Relaxed structures from a DFT study of Si on Ge's site in Ge (Fd-3m)

They can include metastable forms and reference structures, such as a clean host or a free molecule. Learned potentials proposed many of the starting structures, and made any amorphous part.

A periodic cell (Ge53Si), relaxed in r2SCAN:
54
Lattice="8.5147 -8.5147 0 8.5147 0 8.5147 0 -8.5147 8.5147" pbc="T T T"
Ge 7.826 -6.402 2.099
Ge 4.968 -3.546 2.118
Ge 2.111 -0.691 2.1
Ge 9.226 -10.639 3.545
Ge 6.39 -7.8 3.544
Ge 3.55 -4.964 3.548
Ge 7.806 -9.221 4.957
Ge 4.966 -6.383 4.961
Ge 10.643 -6.387 4.959
Ge 2.129 -3.549 4.961
Ge 7.807 -3.545 4.961
Ge 4.969 -0.71 4.962
Ge 9.224 -13.488 6.393
Ge 6.388 -10.641 6.384
Ge 12.063 -10.642 6.388
Ge 3.544 -7.804 6.392
Ge 9.225 -7.804 6.389
Ge 6.388 -4.964 6.387
Ge 7.806 -12.06 7.795
Ge 4.969 -9.223 7.795
Ge 10.643 -9.224 7.799
Ge 2.102 -6.413 7.822
Ge 7.805 -6.385 7.799
Ge 13.481 -6.385 7.796
Ge 4.967 -3.547 7.797
Ge 10.644 -3.549 7.797
Ge 7.832 -0.683 7.822
Si 9.225 -16.32 9.234
Ge 6.392 -13.485 9.221
Ge 12.059 -13.486 9.221
Ge 3.545 -10.637 9.221
Ge 9.225 -10.643 9.226
Ge 14.906 -10.637 9.222
Ge 6.386 -7.804 9.226
Ge 12.063 -7.803 9.226
Ge 9.224 -4.965 9.227
Ge 10.646 -12.064 10.635
Ge 7.806 -9.223 10.637
Ge 13.484 -9.223 10.635
Ge 4.965 -6.385 10.635
Ge 10.643 -6.385 10.637
Ge 7.804 -3.545 10.636
Ge 12.061 -16.321 12.06
Ge 9.225 -13.484 12.059
Ge 14.901 -13.481 12.061
Ge 6.387 -10.643 12.063
Ge 12.064 -10.642 12.061
Ge 9.225 -7.804 12.066
Ge 13.482 -12.062 13.472
Ge 10.646 -9.225 13.474
Ge 7.803 -6.384 13.474
Ge 14.908 -16.318 14.908
Ge 12.063 -13.481 14.9
Ge 9.228 -10.635 14.909

A periodic cell (Ge127Si), relaxed in r2SCAN:
128
Lattice="11.353 -11.353 0 11.353 0 11.353 0 -11.353 11.353" pbc="T T T"
Ge 10.667 -9.247 2.105
Ge 7.811 -6.389 2.13
Ge 4.965 -3.543 2.13
Ge 2.106 -0.687 2.104
Ge 12.063 -13.474 3.541
Ge 9.231 -10.64 3.541
Ge 6.386 -7.804 3.547
Ge 3.547 -4.966 3.546
Ge 10.644 -12.061 4.966
Ge 7.809 -9.222 4.965
Ge 13.481 -9.227 4.966
Ge 4.968 -6.385 4.967
Ge 10.645 -6.389 4.965
Ge 2.128 -3.545 4.964
Ge 7.806 -3.55 4.967
Ge 4.964 -0.711 4.965
Ge 12.061 -16.32 6.385
Ge 9.226 -13.479 6.386
Ge 14.9 -13.483 6.386
Ge 6.387 -10.64 6.387
Ge 12.062 -10.643 6.387
Ge 3.546 -7.805 6.384
Ge 9.226 -7.804 6.386
Ge 6.386 -4.967 6.387
Ge 10.646 -14.9 7.805
Ge 7.807 -12.061 7.805
Ge 13.483 -12.063 7.807
Ge 4.964 -9.223 7.808
Ge 10.645 -9.224 7.807
Ge 16.32 -9.224 7.807
Ge 2.128 -6.391 7.808
Ge 7.807 -6.386 7.807
Ge 13.483 -6.386 7.806
Ge 4.967 -3.55 7.807
Ge 10.645 -3.544 7.808
Ge 7.81 -0.711 7.808
Ge 12.062 -19.166 9.228
Ge 9.224 -16.318 9.223
Ge 14.898 -16.322 9.224
Ge 6.388 -13.48 9.223
Ge 12.064 -13.482 9.226
Ge 17.739 -13.481 9.224
Ge 3.54 -10.642 9.228
Ge 9.224 -10.642 9.225
Ge 14.901 -10.643 9.226
Ge 6.386 -7.805 9.225
Ge 12.062 -7.803 9.225
Ge 9.226 -4.965 9.225
Ge 10.643 -17.741 10.64
Ge 7.805 -14.902 10.644
Ge 13.482 -14.903 10.646
Ge 4.966 -12.063 10.64
Ge 10.644 -12.063 10.644
Ge 16.322 -12.063 10.645
Ge 7.804 -9.226 10.646
Ge 13.481 -9.225 10.644
Ge 19.158 -9.226 10.643
Ge 4.964 -6.39 10.643
Ge 10.645 -6.385 10.646
Ge 16.321 -6.386 10.646
Ge 7.808 -3.546 10.643
Ge 13.484 -3.547 10.642
Ge 2.106 -9.248 10.667
Ge 10.667 -0.688 10.667
Si 12.062 -21.996 12.061
Ge 9.23 -19.164 12.06
Ge 14.895 -19.164 12.062
Ge 6.386 -16.319 12.065
Ge 12.061 -16.324 12.062
Ge 17.738 -16.32 12.062
Ge 3.542 -13.475 12.061
Ge 9.225 -13.482 12.061
Ge 14.902 -13.482 12.062
Ge 20.582 -13.476 12.061
Ge 6.383 -10.645 12.062
Ge 12.062 -10.644 12.063
Ge 17.739 -10.643 12.064
Ge 9.223 -7.804 12.062
Ge 14.899 -7.805 12.062
Ge 12.063 -4.963 12.063
Ge 13.483 -17.741 13.483
Ge 10.646 -14.9 13.481
Ge 16.323 -14.901 13.483
Ge 7.807 -12.062 13.481
Ge 13.483 -12.063 13.481
Ge 19.161 -12.062 13.482
Ge 4.964 -9.227 13.482
Ge 10.644 -9.224 13.481
Ge 16.319 -9.225 13.483
Ge 7.804 -6.387 13.482
Ge 13.481 -6.386 13.482
Ge 10.643 -3.546 13.483
Ge 14.893 -21.999 14.894
Ge 12.062 -19.164 14.894
Ge 17.736 -19.16 14.9
Ge 9.227 -16.319 14.9
Ge 14.903 -16.32 14.901
Ge 20.576 -16.32 14.9
Ge 6.387 -13.48 14.901
Ge 12.065 -13.482 14.901
Ge 17.741 -13.48 14.901
Ge 9.225 -10.643 14.9
Ge 14.899 -10.644 14.901
Ge 12.06 -7.804 14.901
Ge 16.321 -17.74 16.321
Ge 13.485 -14.901 16.321
Ge 19.161 -14.899 16.32
Ge 10.645 -12.064 16.319
Ge 16.323 -12.06 16.32
Ge 7.803 -9.227 16.319
Ge 13.479 -9.225 16.32
Ge 10.641 -6.388 16.321
Ge 17.738 -21.997 17.74
Ge 14.899 -19.16 17.738
Ge 20.573 -19.159 17.738
Ge 12.064 -16.319 17.739
Ge 17.74 -16.318 17.738
Ge 9.225 -13.482 17.737
Ge 14.904 -13.48 17.738
Ge 12.061 -10.644 17.74
Ge 19.159 -17.738 19.158
Ge 16.322 -14.9 19.158
Ge 13.483 -12.064 19.157
Ge 10.641 -9.225 19.158
Ge 20.583 -21.998 20.583
Ge 17.739 -19.156 20.578
Ge 14.902 -16.319 20.577
Ge 12.063 -13.475 20.582

A periodic cell (Ge53Si), relaxed in HSE06:
54
Lattice="8.5147 -8.5147 0 8.5147 0 8.5147 0 -8.5147 8.5147" pbc="T T T"
Ge 7.826 -6.402 2.099
Ge 4.968 -3.546 2.118
Ge 2.111 -0.691 2.1
Ge 9.226 -10.639 3.545
Ge 6.39 -7.8 3.544
Ge 3.55 -4.964 3.548
Ge 7.806 -9.221 4.957
Ge 4.966 -6.383 4.961
Ge 10.643 -6.387 4.959
Ge 2.129 -3.549 4.961
Ge 7.807 -3.545 4.961
Ge 4.969 -0.71 4.962
Ge 9.224 -13.488 6.393
Ge 6.388 -10.641 6.384
Ge 12.063 -10.642 6.388
Ge 3.544 -7.804 6.392
Ge 9.225 -7.804 6.389
Ge 6.388 -4.964 6.387
Ge 7.806 -12.06 7.795
Ge 4.969 -9.223 7.795
Ge 10.643 -9.224 7.799
Ge 2.102 -6.413 7.822
Ge 7.805 -6.385 7.799
Ge 13.481 -6.385 7.796
Ge 4.967 -3.547 7.797
Ge 10.644 -3.549 7.797
Ge 7.832 -0.683 7.822
Si 9.225 -16.32 9.234
Ge 6.392 -13.485 9.221
Ge 12.059 -13.486 9.221
Ge 3.545 -10.637 9.221
Ge 9.225 -10.643 9.226
Ge 14.906 -10.637 9.222
Ge 6.386 -7.804 9.226
Ge 12.063 -7.803 9.226
Ge 9.224 -4.965 9.227
Ge 10.646 -12.064 10.635
Ge 7.806 -9.223 10.637
Ge 13.484 -9.223 10.635
Ge 4.965 -6.385 10.635
Ge 10.643 -6.385 10.637
Ge 7.804 -3.545 10.636
Ge 12.061 -16.321 12.06
Ge 9.225 -13.484 12.059
Ge 14.901 -13.481 12.061
Ge 6.387 -10.643 12.063
Ge 12.064 -10.642 12.061
Ge 9.225 -7.804 12.066
Ge 13.482 -12.062 13.472
Ge 10.646 -9.225 13.474
Ge 7.803 -6.384 13.474
Ge 14.908 -16.318 14.908
Ge 12.063 -13.481 14.9
Ge 9.228 -10.635 14.909

A periodic cell (Ge53Si), relaxed in DD-RSH-CAM:
54
Lattice="8.5147 -8.5147 0 8.5147 0 8.5147 0 -8.5147 8.5147" pbc="T T T"
Ge 7.826 -6.402 2.099
Ge 4.968 -3.546 2.118
Ge 2.111 -0.691 2.1
Ge 9.226 -10.639 3.545
Ge 6.39 -7.8 3.544
Ge 3.55 -4.964 3.548
Ge 7.806 -9.221 4.957
Ge 4.966 -6.383 4.961
Ge 10.643 -6.387 4.959
Ge 2.129 -3.549 4.961
Ge 7.807 -3.545 4.961
Ge 4.969 -0.71 4.962
Ge 9.224 -13.488 6.393
Ge 6.388 -10.641 6.384
Ge 12.063 -10.642 6.388
Ge 3.544 -7.804 6.392
Ge 9.225 -7.804 6.389
Ge 6.388 -4.964 6.387
Ge 7.806 -12.06 7.795
Ge 4.969 -9.223 7.795
Ge 10.643 -9.224 7.799
Ge 2.102 -6.413 7.822
Ge 7.805 -6.385 7.799
Ge 13.481 -6.385 7.796
Ge 4.967 -3.547 7.797
Ge 10.644 -3.549 7.797
Ge 7.832 -0.683 7.822
Si 9.225 -16.32 9.234
Ge 6.392 -13.485 9.221
Ge 12.059 -13.486 9.221
Ge 3.545 -10.637 9.221
Ge 9.225 -10.643 9.226
Ge 14.906 -10.637 9.222
Ge 6.386 -7.804 9.226
Ge 12.063 -7.803 9.226
Ge 9.224 -4.965 9.227
Ge 10.646 -12.064 10.635
Ge 7.806 -9.223 10.637
Ge 13.484 -9.223 10.635
Ge 4.965 -6.385 10.635
Ge 10.643 -6.385 10.637
Ge 7.804 -3.545 10.636
Ge 12.061 -16.321 12.06
Ge 9.225 -13.484 12.059
Ge 14.901 -13.481 12.061
Ge 6.387 -10.643 12.063
Ge 12.064 -10.642 12.061
Ge 9.225 -7.804 12.066
Ge 13.482 -12.062 13.472
Ge 10.646 -9.225 13.474
Ge 7.803 -6.384 13.474
Ge 14.908 -16.318 14.908
Ge 12.063 -13.481 14.9
Ge 9.228 -10.635 14.909
